Relaxed structures: CdHgZnTe3

In CdHgZnTe3, one Cd atom in 4 was replaced by Al, Ga or In. All runs used one cell of 24 atoms, in which the atoms and the lattice relaxed.

Al substituting for Cd in CdHgZnTe3 (P3m1), 1 in 4, relaxed in r2SCAN (VASP):
{"group": "P3m1", "cell": {"a": 9.046, "c": 11.162}, "sites": [["Al", "1a", 0, 0, 0.6606], ["Cd", "3d", 0.5023, 0.0046, 0.6652], ["Hg", "1b", "1/3", "2/3", 0.0285], ["Hg", "3d", 0.3366, 0.1683, 0.0032], ["Te", "1a", 0, 0, 0.8967], ["Te", "1b", "1/3", "2/3", 0.2805], ["Te", "1c", "2/3", "1/3", 0.5643], ["Te", "3d", 0.008, 0.504, 0.9158], ["Te", "3d", 0.159, 0.318, 0.574], ["Te", "3d", 0.3321, 0.166, 0.2592], ["Zn", "1c", "2/3", "1/3", 0.325], ["Zn", "3d", 0.1626, 0.3252, 0.3308]]}

Al substituting for Cd in CdHgZnTe3 (P3m1), 1 in 4, relaxed in PBE (VASP):
{"group": "P3m1", "cell": {"a": 9.157, "c": 11.259}, "sites": [["Al", "1a", 0, 0, 0.6612], ["Cd", "3d", 0.5025, 0.0049, 0.6651], ["Hg", "1b", "1/3", "2/3", 0.0254], ["Hg", "3d", 0.3365, 0.1683, 0.0028], ["Te", "1a", 0, 0, 0.898], ["Te", "1b", "1/3", "2/3", 0.2785], ["Te", "1c", "2/3", "1/3", 0.5652], ["Te", "3d", 0.0072, 0.5036, 0.9162], ["Te", "3d", 0.1589, 0.3178, 0.5749], ["Te", "3d", 0.332, 0.166, 0.2594], ["Zn", "1c", "2/3", "1/3", 0.3248], ["Zn", "3d", 0.163, 0.3261, 0.3305]]}

Ga substituting for Cd in CdHgZnTe3 (P3m1), 1 in 4, spin-polarized, relaxed in r2SCAN (VASP):
{"group": "P3m1", "cell": {"a": 9.045, "c": 11.179}, "sites": [["Cd", "3d", 0.5008, 0.0017, 0.6641], ["Ga", "1a", 0, 0, 0.6584], ["Hg", "1b", "1/3", "2/3", 0.0144], ["Hg", "3d", 0.331, 0.1655, 0.0081], ["Te", "1a", 0, 0, 0.9043], ["Te", "1b", "1/3", "2/3", 0.2675], ["Te", "1c", "2/3", "1/3", 0.5678], ["Te", "3d", 0.0012, 0.5006, 0.9156], ["Te", "3d", 0.1636, 0.3271, 0.571], ["Te", "3d", 0.3326, 0.1663, 0.2621], ["Zn", "1c", "2/3", "1/3", 0.3298], ["Zn", "3d", 0.1658, 0.3316, 0.3317]]}

Ga substituting for Cd in CdHgZnTe3 (P3m1), 1 in 4, spin-polarized, relaxed in PBE (VASP):
{"group": "P3m1", "cell": {"a": 9.162, "c": 11.26}, "sites": [["Cd", "3d", 0.5012, 0.0023, 0.6638], ["Ga", "1a", 0, 0, 0.6588], ["Hg", "1b", "1/3", "2/3", 0.0159], ["Hg", "3d", 0.3323, 0.1662, 0.0066], ["Te", "1a", 0, 0, 0.9043], ["Te", "1b", "1/3", "2/3", 0.2698], ["Te", "1c", "2/3", "1/3", 0.568], ["Te", "3d", 0.002, 0.501, 0.9157], ["Te", "3d", 0.1634, 0.3269, 0.572], ["Te", "3d", 0.3324, 0.1662, 0.262], ["Zn", "1c", "2/3", "1/3", 0.3287], ["Zn", "3d", 0.1652, 0.3304, 0.3314]]}

In substituting for Cd in CdHgZnTe3 (P3m1), 1 in 4, relaxed in r2SCAN (VASP):
{"group": "P3m1", "cell": {"a": 9.103, "c": 11.211}, "sites": [["Cd", "3d", 0.5018, 0.0037, 0.6652], ["Hg", "1b", "1/3", "2/3", 0.0105], ["Hg", "3d", 0.3357, 0.1678, 0.011], ["In", "1a", 0, 0, 0.6603], ["Te", "1a", 0, 0, 0.9169], ["Te", "1b", "1/3", "2/3", 0.2634], ["Te", "1c", "2/3", "1/3", 0.5688], ["Te", "3d", 0.1697, 0.3394, 0.5665], ["Te", "3d", 0.3337, 0.1668, 0.2643], ["Te", "3d", 0.5, 0, 0.9159], ["Zn", "1c", "2/3", "1/3", 0.3308], ["Zn", "3d", 0.1666, 0.3333, 0.3267]]}

In substituting for Cd in CdHgZnTe3 (P3m1), 1 in 4, relaxed in PBE (VASP):
{"group": "P3m1", "cell": {"a": 9.211, "c": 11.326}, "sites": [["Cd", "3d", 0.5019, 0.0038, 0.6648], ["Hg", "1b", "1/3", "2/3", 0.0125], ["Hg", "3d", 0.3373, 0.1687, 0.0091], ["In", "1a", 0, 0, 0.6624], ["Te", "1a", 0, 0, 0.9181], ["Te", "1b", "1/3", "2/3", 0.2656], ["Te", "1c", "2/3", "1/3", 0.569], ["Te", "3d", 0.0014, 0.5007, 0.9156], ["Te", "3d", 0.1687, 0.3374, 0.5678], ["Te", "3d", 0.3336, 0.1668, 0.2633], ["Zn", "1c", "2/3", "1/3", 0.3301], ["Zn", "3d", 0.166, 0.3319, 0.3268]]}
